Crystal record: Mo2VWC2 (Pm)

Mo2VWC2 was built from Nb2VWC2 (Pm; itself made from Nb2C by substitution) by replacing Nb by Mo.

How was it computed?
The geometry is from r2SCAN (our DFT code, 500 eV cutoff) under symmetry constraints. Values from PBEsol (our DFT code) follow a separate relaxation.

Computing times, on virtual CPUs of a shared AMD EPYC server
Method | k-points | One run
r2SCAN (our DFT code) | 8×12×7 | 1.9 min on 1 CPU
PBEsol (our DFT code) | 8×12×7 | 57 s on 1 CPU
r2SCAN-L (VASP) | 8×12×7 | not given
r2SCAN+D3(BJ)-ATM (our DFT code) | 8×12×7 | 80 s on 1 CPU
HSE06 (our DFT code) | 7×10×6 | 81 s on 4 CPUs
HSEsol (our DFT code) | 7×10×6 | 91 s on 4 CPUs
One run is the wall time to compute the 6-atom cell from scratch, at fixed geometry with those k-points, plus any analysis of its bands, orbitals and charges, which differs between methods.

The formation energy's elemental references include diamond-cubic C. The plasma energy is the unscreened one, from the bands' slopes on the Fermi surface, which was sampled on a fine grid of its own, and not on the k-mesh. It is not the plasmon's energy, which is shifted by transitions between bands. Among metals that have been measured, Drude fits to optical data mostly come within 10% of such values for simple and noble metals. They are up to about 40% lower for transition metals and their compounds, and lower still for strongly correlated ones. The mean over directions is a root mean square. Spin-orbit coupling can matter with W: in tests on metals with 5d elements, it lowered the plasma energy by 5% typically and 17% at most. The resistivity is only the part that phonons cause in a perfect, ordered crystal, by the Boltzmann equation with harmonic phonons and no thermal expansion. In tests, half of 74 compounds measured 1.1 to 2 times r2SCAN's value, or 1.2 to 2.1 times PBEsol's, in part from their defects. A quarter measured more, carbides often several times as much, and a few about a third less than was computed. Spin-orbit coupling is left out, and can matter with W: in tests with Ta, W, Re, Ir and Pt, leaving it out put the resistivity 4 to 36% low. The mean over directions is the inverse of the mean conductivity, and is near a polycrystal's value.

Where are the atoms?
data_Mo2VWC2
_symmetry_space_group_name_H-M 'Pm'
_symmetry_Int_Tables_number 6
_cell_length_a 4.603
_cell_length_b 3.013
_cell_length_c 5.219
_cell_angle_alpha 90
_cell_angle_beta 90.04
_cell_angle_gamma 90
loop_
_atom_site_label
_atom_site_fract_x
_atom_site_fract_y
_atom_site_fract_z
C1 0.9905 0 0.0057
C2 0.9976 0.5 0.4942
V1 0.7575 0.5 0.1663
Mo1 0.2563 0 0.3326
Mo2 0.7456 0 0.6668
W1 0.2526 0.5 0.8345

What does the calculation predict?
Property | Method and value
Formation energy (eV/atom) | r2SCAN gives −0.237, PBEsol gives −0.250
Volume per atom (Å³) | r2SCAN gives 12.07, PBEsol gives 11.88
Resistivity from phonons at 300 K (mean over directions), in μΩ cm | r2SCAN gives 13.4, PBEsol gives 11.7
Drude plasma energy (mean over directions), in eV | r2SCAN gives 5.44, PBEsol gives 5.42

It has no band gap in r2SCAN, and the states at the Fermi level are mainly Mo d and V d. It has none in HSE06 or HSEsol either.

What is known of its stability?
At 0 K, r2SCAN finds no imaginary vibration in a supercell of 144 atoms.